Relaxed structures: Cu2InAlTe4

A uniaxial stress strained Cu2InAlTe4 along [110]. Positive strain is tensile. The atoms and the rest of the lattice relaxed, so that the only stress is the imposed one.

Cu2InAlTe4 (I-4), -2.4% uniaxial strain along [110], relaxed in PBEsol (GPAW):
{"group": "C2", "cell": {"a": 8.398, "b": 12.326, "c": 6.014, "beta": 134.28}, "sites": [["Al", "2b", 0, 0.749, 0.5], ["Cu", "2a", 0, 0.999, 0], ["Cu", "2b", 0, 0.2489, 0.5], ["In", "2a", 0, 0.4984, 0], ["Te", "4c", 0.2257, 0.1312, 0.9876], ["Te", "4c", 0.2381, 0.8712, 0.4632]]}

Cu2InAlTe4 (I-4), -1.2% uniaxial strain along [110], relaxed in PBEsol (GPAW):
{"group": "C2", "cell": {"a": 8.502, "b": 12.241, "c": 6.049, "beta": 134.64}, "sites": [["Al", "2b", 0, 0.7495, 0.5], ["Cu", "2a", 0, 0.9995, 0], ["Cu", "2b", 0, 0.2495, 0.5], ["In", "2a", 0, 0.4992, 0], ["Te", "4c", 0.2258, 0.1306, 0.9877], ["Te", "4c", 0.2381, 0.8705, 0.4636]]}

Cu2InAlTe4 (I-4), +1.2% uniaxial strain along [110], relaxed in PBEsol (GPAW):
{"group": "C2", "cell": {"a": 8.604, "b": 12.066, "c": 6.12, "beta": 134.65}, "sites": [["Al", "2b", 0, 0.2505, 0.5], ["Cu", "2a", 0, 0.0005, 0], ["Cu", "2b", 0, 0.7505, 0.5], ["In", "2a", 0, 0.5008, 0], ["Te", "4c", 0.2264, 0.8693, 0.9883], ["Te", "4c", 0.2381, 0.1295, 0.4642]]}

Cu2InAlTe4 (I-4), +2.4% uniaxial strain along [110], relaxed in PBEsol (GPAW):
{"group": "C2", "cell": {"a": 8.603, "b": 11.975, "c": 6.157, "beta": 134.31}, "sites": [["Al", "2b", 0, 0.2511, 0.5], ["Cu", "2a", 0, 0.001, 0], ["Cu", "2b", 0, 0.7509, 0.5], ["In", "2a", 0, 0.5015, 0], ["Te", "4c", 0.2269, 0.8687, 0.9888], ["Te", "4c", 0.238, 0.129, 0.4645]]}

Cu2InAlTe4 (I-4), +2.4% uniaxial strain along [110], other dimensions held, relaxed in PBEsol (GPAW):
{"group": "C2", "cell": {"a": 8.605, "b": 12.154, "c": 6.158, "beta": 134.32}, "sites": [["Al", "2b", 0, 0.249, 0.5], ["Cu", "2a", 0, 0.999, 0], ["Cu", "2b", 0, 0.7492, 0.5], ["In", "2a", 0, 0.4986, 0], ["Te", "4c", 0.2265, 0.871, 0.4646], ["Te", "4c", 0.238, 0.1311, 0.0111]]}
